PbGeCSi (P3m1)

The starting structure is that of SiC (P6_3mc), with half of the C replaced by Ge and half of the Si replaced by Pb in one ordered arrangement.

Method
We optimised the atoms and lattice with plane-wave PBEsol in GPAW, keeping the symmetry. For comparison we relaxed it with the machine-learned potential PET-OMAD-S.

Computing times, on virtual CPUs of a shared server
Method | k-points | One run
PBEsol (GPAW) | 8×8×2 | 55 s on 2 CPUs
r2SCAN (GPAW) | 8×8×2 | 3.2 min on 2 CPUs
B3PW91 (PySCF) | 5×5×1 | not given
PET-OMAD-S | n/a | under 1 s on 1 CPU
One run is the wall time to compute the 8-atom cell from scratch, at fixed geometry with those k-points, plus any analysis of its bands, orbitals and charges, which differs between methods.

The formation energy's elemental references include diamond-cubic C.

Structure
data_PbGeCSi
_symmetry_space_group_name_H-M 'P3m1'
_symmetry_Int_Tables_number 156
_cell_length_a 3.818
_cell_length_b 3.818
_cell_length_c 12.52
_cell_angle_alpha 90
_cell_angle_beta 90
_cell_angle_gamma 120
loop_
_atom_site_label
_atom_site_fract_x
_atom_site_fract_y
_atom_site_fract_z
C1 0.6667 0.3333 0.2686
C2 0.3333 0.6667 0.5119
Si1 0 0 0.9246
Si2 0.3333 0.6667 0.6618
Ge1 0 0 0.7322
Ge2 0.3333 0.6667 0.9923
Pb1 0.6667 0.3333 0.4511
Pb2 0.3333 0.6667 0.2095

Stability
At 0 K, PBEsol finds no imaginary vibration at the zone centre. In PBEsol it is unstable against its elements.

Properties
Property | PBEsol | PET-OMAD-S
Formation energy (eV/atom) | 0.668 | 0.674
Volume per atom (Å³) | 19.76 | 19.70
Bulk modulus (GPa) | n/a | 79
Highest TO phonon at Γ (cm⁻¹) | 731 | 733

It has no band gap in PBEsol.